Relaxed structures: SnO

In SnO, a fraction x of the Sn atoms was replaced by Ni. Every composition used one cell of 8 atoms with 4 of these sites, and the atoms and the lattice relaxed.

SnO (Pmn21), relaxed in r2SCAN+rVV10 (VASP):
{"group": "Pmn2_1", "cell": {"a": 3.312, "b": 5.767, "c": 3.956}, "sites": [["O", "2a", 0, 0.8916, 0.2167], ["Sn", "2a", 0, 0.2307, 0.007]]}

SnO (Pmn21), relaxed in SCAN+rVV10 (VASP):
{"group": "Pmn2_1", "cell": {"a": 3.31, "b": 5.762, "c": 3.918}, "sites": [["O", "2a", 0, 0.8898, 0.2138], ["Sn", "2a", 0, 0.2314, 0.0099]]}

SnO (Pmn21), relaxed in vdW-DF (SIESTA):
{"group": "Pmn2_1", "cell": {"a": 3.52, "b": 6.315, "c": 4.08}, "sites": [["O", "2a", 0, 0.8875, 0.2096], ["Sn", "2a", 0, 0.2137, 0.0141]]}

NiO (I4/mmm), spin-polarized, relaxed in r2SCAN+rVV10 (VASP):
{"group": "I4/mmm", "cell": {"a": 2.953, "c": 4.18}, "sites": [["Ni", "2a", 0, 0, 0], ["O", "2b", 0, 0, 0.5]]}

NiO (I4/mmm), spin-polarized, relaxed in rev-vdW-DF2 (VASP) (doubtful):
{"group": "I4/mmm", "cell": {"a": 2.943, "c": 4.169}, "sites": [["Ni", "2b", 0, 0, 0.5], ["O", "2a", 0, 0, 0]]}

NiO (I4/mmm), spin-polarized, relaxed in SCAN+rVV10 (VASP):
{"group": "I4/mmm", "cell": {"a": 2.953, "c": 4.166}, "sites": [["Ni", "2b", 0, 0, 0.5], ["O", "2a", 0, 0, 0]]}

NiO (I4/mmm), spin-polarized, relaxed in vdW-DF (SIESTA):
{"group": "I4/mmm", "cell": {"a": 3.037, "c": 4.286}, "sites": [["Ni", "2b", 0, 0, 0.5], ["O", "2a", 0, 0, 0]]}
